Relaxed structures: Sr2CuO2Br2

In Sr2CuO2Br2, one Br atom in 10 was replaced by S or Te. All runs used one cell of 35 atoms, in which the atoms and the lattice relaxed.

Sr2CuO2Br2 (I4/mmm), relaxed in optB88-vdW (SIESTA):
{"group": "I4/mmm", "cell": {"a": 4.027, "c": 17.322}, "sites": [["Br", "4e", 0, 0, 0.1788], ["Cu", "2a", 0, 0, 0], ["O", "4c", 0, 0.5, 0], ["Sr", "4e", 0, 0, 0.4024]]}

S substituting for Br in Sr2CuO2Br2 (I4/mmm), 1 in 10, relaxed in PBE+D3(BJ) (VASP):
{"group": "I4", "cell": {"a": 8.963, "c": 16.713}, "sites": [["Br", "2a", 0, 0, 0.6271], ["Br", "8c", 0.0973, 0.7031, 0.4828], ["Br", "8c", 0.0983, 0.7043, 0.1166], ["Cu", "2a", 0, 0, 0.8101], ["Cu", "8c", 0.0992, 0.7005, 0.3001], ["O", "4b", 0, 0.5, 0.2996], ["O", "8c", 0.0997, 0.1995, 0.2997], ["O", "8c", 0.1033, 0.2062, 0.8003], ["S", "2a", 0, 0, 0.9492], ["Sr", "2a", 0, 0, 0.1997], ["Sr", "2a", 0, 0, 0.4001], ["Sr", "8c", 0.0995, 0.7006, 0.9032], ["Sr", "8c", 0.1001, 0.6987, 0.7009]]}

S substituting for Br in Sr2CuO2Br2 (I4/mmm), 1 in 10, relaxed in optB88-vdW (SIESTA):
{"group": "I4", "cell": {"a": 9.041, "c": 16.947}, "sites": [["Br", "2a", 0, 0, 0.6267], ["Br", "8c", 0.0975, 0.7026, 0.4819], ["Br", "8c", 0.0984, 0.7043, 0.1177], ["Cu", "2a", 0, 0, 0.8088], ["Cu", "8c", 0.0994, 0.7003, 0.3005], ["O", "4b", 0, 0.5, 0.2996], ["O", "8c", 0.0997, 0.1997, 0.3], ["O", "8c", 0.1028, 0.2052, 0.8], ["S", "2a", 0, 0, 0.9495], ["Sr", "2a", 0, 0, 0.2014], ["Sr", "2a", 0, 0, 0.3995], ["Sr", "8c", 0.0997, 0.7005, 0.902], ["Sr", "8c", 0.1001, 0.6987, 0.7018]]}

Te substituting for Br in Sr2CuO2Br2 (I4/mmm), 1 in 10, relaxed in PBE+D3(BJ) (VASP):
{"group": "I4", "cell": {"a": 8.982, "c": 17.036}, "sites": [["Br", "2a", 0, 0, 0.0256], ["Br", "8c", 0.0982, 0.7035, 0.8806], ["Br", "8c", 0.0991, 0.7016, 0.5201], ["Cu", "2a", 0, 0, 0.2111], ["Cu", "8c", 0.1008, 0.7005, 0.6987], ["O", "4b", 0, 0.5, 0.1977], ["O", "8c", 0.0988, 0.1995, 0.6987], ["O", "8c", 0.1024, 0.2037, 0.2011], ["Sr", "2a", 0, 0, 0.602], ["Sr", "2a", 0, 0, 0.7983], ["Sr", "8c", 0.0998, 0.7003, 0.1015], ["Sr", "8c", 0.1031, 0.6914, 0.2985], ["Te", "2a", 0, 0, 0.3706]]}
